Relaxed structures: Ba3Pd2Zn4

In Ba3Pd2Zn4, one Zn atom in 12 (next to 1 Pd and 2 Zn) was replaced by Li, Mg or Ni. All runs used one cell of 27 atoms, in which the atoms and the lattice relaxed.

Ba3Pd2Zn4 (C2/m), relaxed in PBEsol:
{"group": "C2/m", "cell": {"a": 11.921, "b": 4.428, "c": 9.002, "beta": 101.74}, "sites": [["Ba", "2a", 0, 0, 0], ["Ba", "4i", 0.1707, 0.5, 0.6592], ["Pd", "4i", 0.11, 0.5, 0.2749], ["Zn", "4i", 0.0514, 0, 0.3808], ["Zn", "4i", 0.222, 0.5, 0.0601]]}

Ba3Pd2Zn4 (C2/m), relaxed in HSE06:
{"group": "C2/m", "cell": {"a": 12.244, "b": 4.543, "c": 9.276, "beta": 101.81}, "sites": [["Ba", "2a", 0, 0, 0], ["Ba", "4i", 0.1687, 0.5, 0.6585], ["Pd", "4i", 0.1111, 0.5, 0.2752], ["Zn", "4i", 0.0545, 0, 0.3774], ["Zn", "4i", 0.2214, 0.5, 0.0629]]}

Li substituting for Zn (next to 1 Pd and 2 Zn) in Ba3Pd2Zn4 (C2/m), 1 in 12, relaxed in r2SCAN:
27
Lattice="6.0751 -6.7962 0.0226 -6.0751 -6.7962 -0.0226 1.6843 0 -8.9481" pbc="T T T"
Ba 7.74 -6.796 -8.892
Zn -1.802 -9.109 -8.379
Zn 4.248 -6.796 -8.396
Zn -1.802 -4.484 -8.379
Pd 2.551 -11.336 -6.451
Pd 2.523 -6.796 -6.48
Pd 2.551 -2.257 -6.451
Ba 5.126 -9.034 -5.875
Ba -0.949 -6.796 -5.875
Ba 5.126 -4.559 -5.875
Zn 1.678 -9.066 -5.559
Zn 1.678 -4.527 -5.559
Zn -4.382 -6.796 -5.53
Zn -0.018 -9.113 -3.408
Zn 6.09 -6.796 -3.352
Zn -0.018 -4.48 -3.408
Ba 2.622 -11.292 -3.06
Ba 2.622 -2.3 -3.06
Ba 2.61 -6.796 -3.04
Pd -0.761 -6.796 -2.606
Pd -0.885 -11.348 -2.461
Pd -0.885 -2.244 -2.461
Li -2.501 -6.796 -0.651
Zn 3.47 -9.053 -0.524
Zn 3.47 -4.539 -0.524
Ba 0.01 -9.102 -0.001
Ba 0.01 -4.49 -0.001

Li substituting for Zn (next to 1 Pd and 2 Zn) in Ba3Pd2Zn4 (C2/m), 1 in 12, relaxed in PBEsol:
27
Lattice="5.9552 -6.7187 -0.0421 -5.9552 -6.7187 0.0421 1.7458 0 -8.8038" pbc="T T T"
Ba 7.677 -6.719 -8.813
Zn 4.251 -6.719 -8.296
Zn -1.676 -8.998 -8.212
Zn -1.676 -4.439 -8.212
Pd 2.555 -11.208 -6.37
Pd 2.53 -6.719 -6.398
Pd 2.555 -2.229 -6.37
Ba 5.064 -8.929 -5.819
Ba 5.064 -4.509 -5.819
Ba -0.888 -6.719 -5.749
Zn 1.677 -8.963 -5.473
Zn 1.677 -4.475 -5.473
Zn -4.259 -6.719 -5.379
Zn 0.043 -9.005 -3.353
Zn 6.032 -6.719 -3.359
Zn 0.043 -4.433 -3.353
Ba -3.328 -8.991 -2.994
Ba 2.613 -6.719 -3.021
Ba -3.328 -4.446 -2.994
Pd -0.72 -6.719 -2.526
Pd -0.824 -11.218 -2.402
Pd -0.824 -2.22 -2.402
Zn 3.411 -8.95 -0.553
Li -2.452 -6.719 -0.587
Zn 3.411 -4.488 -0.553
Ba 0.012 -8.997 -0.004
Ba 0.012 -4.441 -0.004

Li substituting for Zn (next to 1 Pd and 2 Zn) in Ba3Pd2Zn4 (C2/m), 1 in 12, relaxed in HSE06:
27
Lattice="6.1144 -6.906 -0.0324 -6.1144 -6.906 0.0324 1.7766 0 -9.0481" pbc="T T T"
Ba 7.869 -6.906 -9.055
Ba 1.794 -9.251 -9.043
Ba 1.794 -4.561 -9.043
Zn 4.334 -6.906 -8.49
Zn -1.747 -9.224 -8.43
Zn -1.747 -4.588 -8.43
Pd 2.596 -6.906 -6.555
Pd 2.62 -11.521 -6.54
Pd 2.62 -2.291 -6.54
Ba 5.213 -9.187 -5.972
Ba 5.213 -4.625 -5.972
Ba -0.896 -6.906 -5.909
Zn 1.759 -9.214 -5.645
Zn -4.344 -6.906 -5.573
Zn 1.759 -4.598 -5.645
Zn -0.009 -9.254 -3.411
Zn 6.133 -6.906 -3.426
Zn -0.009 -4.558 -3.411
Ba 2.659 -11.48 -3.124
Ba 2.65 -6.906 -3.098
Ba 2.659 -2.332 -3.124
Pd -0.745 -6.906 -2.607
Pd -0.865 -11.529 -2.482
Pd -0.865 -2.283 -2.482
Zn 3.517 -9.21 -0.583
Li -2.486 -6.906 -0.648
Zn 3.517 -4.602 -0.583

Mg substituting for Zn (next to 1 Pd and 2 Zn) in Ba3Pd2Zn4 (C2/m), 1 in 12, relaxed in r2SCAN:
27
Lattice="6.0928 -6.791 0.0185 -6.0928 -6.791 -0.0185 1.6952 0 -8.9921" pbc="T T T"
Ba 7.751 -6.791 -8.938
Zn -1.785 -9.128 -8.399
Zn 4.264 -6.791 -8.45
Zn -1.785 -4.454 -8.399
Pd 2.567 -11.319 -6.487
Pd 2.541 -6.791 -6.528
Pd 2.567 -2.263 -6.487
Ba 5.148 -9.018 -5.901
Ba -0.946 -6.791 -5.894
Ba 5.148 -4.564 -5.901
Zn 1.68 -9.048 -5.6
Zn -4.379 -6.791 -5.566
Zn 1.68 -4.534 -5.6
Zn -0.027 -9.092 -3.419
Zn 6.123 -6.791 -3.357
Zn -0.027 -4.49 -3.419
Ba 2.618 -11.252 -3.113
Ba 2.629 -6.791 -3.063
Ba 2.618 -2.33 -3.113
Pd -0.783 -6.791 -2.576
Pd -0.891 -11.335 -2.474
Pd -0.891 -2.247 -2.474
Mg -2.553 -6.791 -0.62
Zn 3.485 -9.047 -0.532
Zn 3.485 -4.535 -0.532
Ba 0.039 -9.129 0
Ba 0.039 -4.453 0

Mg substituting for Zn (next to 1 Pd and 2 Zn) in Ba3Pd2Zn4 (C2/m), 1 in 12, relaxed in PBEsol:
27
Lattice="5.971 -6.7242 -0.0496 -5.971 -6.7242 0.0496 1.7612 0 -8.8335" pbc="T T T"
Ba 7.697 -6.724 -8.838
Zn 4.257 -6.724 -8.344
Zn -1.656 -9.041 -8.206
Zn -1.656 -4.407 -8.206
Pd 2.53 -6.724 -6.45
Pd 2.569 -11.21 -6.39
Pd 2.569 -2.238 -6.39
Ba 5.083 -8.919 -5.837
Ba -0.892 -6.724 -5.757
Ba 5.083 -4.529 -5.837
Zn 1.674 -8.96 -5.511
Zn 1.674 -4.488 -5.511
Zn -4.256 -6.724 -5.39
Zn 0.041 -9.005 -3.365
Zn 6.075 -6.724 -3.354
Zn 0.041 -4.444 -3.365
Ba 2.633 -11.139 -3.08
Ba 2.633 -2.309 -3.08
Ba 2.634 -6.724 -3.045
Pd -0.718 -6.724 -2.508
Pd -0.824 -11.225 -2.41
Pd -0.824 -2.223 -2.41
Zn 3.427 -8.953 -0.561
Mg -2.487 -6.724 -0.559
Zn 3.427 -4.495 -0.561
Ba 0.037 -9.043 -0.009
Ba 0.037 -4.406 -0.009

Mg substituting for Zn (next to 1 Pd and 2 Zn) in Ba3Pd2Zn4 (C2/m), 1 in 12, relaxed in HSE06:
27
Lattice="6.1391 -6.8897 -0.0453 -6.1391 -6.8897 0.0453 1.8025 0 -9.096" pbc="T T T"
Ba 1.843 -9.259 -9.095
Ba 7.913 -6.89 -9.108
Ba 1.843 -4.52 -9.095
Zn 4.368 -6.89 -8.553
Zn -1.726 -9.241 -8.443
Zn -1.726 -4.539 -8.443
Pd 2.649 -11.483 -6.58
Pd 2.625 -6.89 -6.619
Pd 2.649 -2.296 -6.58
Ba 5.246 -9.154 -6.004
Ba 5.246 -4.625 -6.004
Ba -0.894 -6.89 -5.933
Zn 1.767 -9.179 -5.694
Zn 1.767 -4.6 -5.694
Zn -4.34 -6.89 -5.601
Zn -0.009 -9.219 -3.424
Zn 6.184 -6.89 -3.435
Zn -0.009 -4.56 -3.424
Ba 2.671 -11.422 -3.178
Ba 2.671 -2.358 -3.178
Ba 2.682 -6.89 -3.128
Pd -0.769 -6.89 -2.575
Pd -0.865 -11.499 -2.49
Pd -0.865 -2.281 -2.49
Zn 3.539 -9.187 -0.598
Mg -2.543 -6.89 -0.611
Zn 3.539 -4.593 -0.598

Ni substituting for Zn (next to 1 Pd and 2 Zn) in Ba3Pd2Zn4 (C2/m), 1 in 12, relaxed in r2SCAN:
27
Lattice="6.0613 -6.6808 0.0489 -6.0613 -6.6808 -0.0489 1.6416 0 -8.9184" pbc="T T T"
Ba 1.618 -8.848 -8.903
Ba 1.618 -4.514 -8.903
Zn -1.791 -8.784 -8.464
Zn -1.791 -4.578 -8.464
Zn 4.273 -6.681 -8.339
Pd 2.555 -11.136 -6.468
Pd 2.555 -2.226 -6.468
Pd 2.581 -6.681 -6.4
Ba -0.94 -6.681 -5.95
Ba -0.954 -11.097 -5.923
Ba -0.954 -2.265 -5.923
Zn -4.404 -6.681 -5.606
Zn 1.688 -8.916 -5.484
Zn 1.688 -4.445 -5.484
Zn -0.021 -8.871 -3.395
Zn 5.986 -6.681 -3.409
Zn -0.021 -4.49 -3.395
Ba -3.466 -8.842 -3.023
Ba 2.598 -6.681 -2.987
Ba -3.466 -4.519 -3.023
Pd -0.907 -11.115 -2.492
Pd -0.907 -2.247 -2.492
Pd -0.963 -6.681 -2.403
Zn 3.459 -8.929 -0.503
Ni -2.676 -6.681 -0.493
Zn 3.459 -4.432 -0.503
Ba -6.017 -6.681 -0.107

Ni substituting for Zn (next to 1 Pd and 2 Zn) in Ba3Pd2Zn4 (C2/m), 1 in 12, relaxed in PBEsol:
27
Lattice="5.9404 -6.6142 -0.0058 -5.9404 -6.6142 0.0058 1.6883 0 -8.7768" pbc="T T T"
Ba 1.662 -8.749 -8.755
Ba 1.662 -4.48 -8.755
Zn -1.69 -8.714 -8.303
Zn -1.69 -4.514 -8.303
Zn 4.274 -6.614 -8.224
Pd 2.547 -11.019 -6.386
Pd 2.547 -2.209 -6.386
Pd 2.593 -6.614 -6.301
Ba -0.896 -10.979 -5.806
Ba -0.885 -6.614 -5.843
Ba -0.896 -2.25 -5.806
Zn -4.29 -6.614 -5.478
Zn 1.69 -8.825 -5.391
Zn 1.69 -4.404 -5.391
Zn 5.909 -6.614 -3.419
Zn 0.029 -8.778 -3.335
Zn 0.029 -4.45 -3.335
Ba 2.591 -6.614 -2.952
Ba -3.36 -8.749 -2.941
Ba -3.36 -4.479 -2.941
Pd -0.857 -11.004 -2.441
Pd -0.857 -2.224 -2.441
Pd -0.916 -6.614 -2.35
Zn 3.401 -8.84 -0.523
Ni -2.622 -6.614 -0.465
Zn 3.401 -4.388 -0.523
Ba -5.89 -6.614 -0.065

Ni substituting for Zn (next to 1 Pd and 2 Zn) in Ba3Pd2Zn4 (C2/m), 1 in 12, relaxed in HSE06:
27
Lattice="6.0895 -6.7927 -0.0187 -6.0895 -6.7927 0.0187 1.7495 0 -9.0121" pbc="T T T"
Ba 1.715 -8.975 -8.997
Ba 1.715 -4.611 -8.997
Zn -1.724 -8.922 -8.5
Zn -1.724 -4.664 -8.5
Zn 4.377 -6.793 -8.429
Pd 2.634 -11.322 -6.555
Pd 2.634 -2.263 -6.555
Pd 2.67 -6.793 -6.471
Ba -0.889 -11.278 -5.959
Ba -0.875 -6.793 -5.984
Ba -0.889 -2.307 -5.959
Zn 1.783 -9.069 -5.564
Zn -4.349 -6.793 -5.635
Zn 1.783 -4.517 -5.564
Zn 6.025 -6.793 -3.497
Zn 0.007 -9.022 -3.405
Zn 0.007 -4.563 -3.405
Ba -3.444 -8.974 -3.002
Ba 2.639 -6.793 -3.048
Ba -3.444 -4.611 -3.002
Pd -0.878 -11.301 -2.509
Pd -0.878 -2.285 -2.509
Pd -0.93 -6.793 -2.42
Zn 3.504 -9.072 -0.571
Zn 3.504 -4.514 -0.571
Ni -2.711 -6.793 -0.45
Ba -6.037 -6.793 -0.053
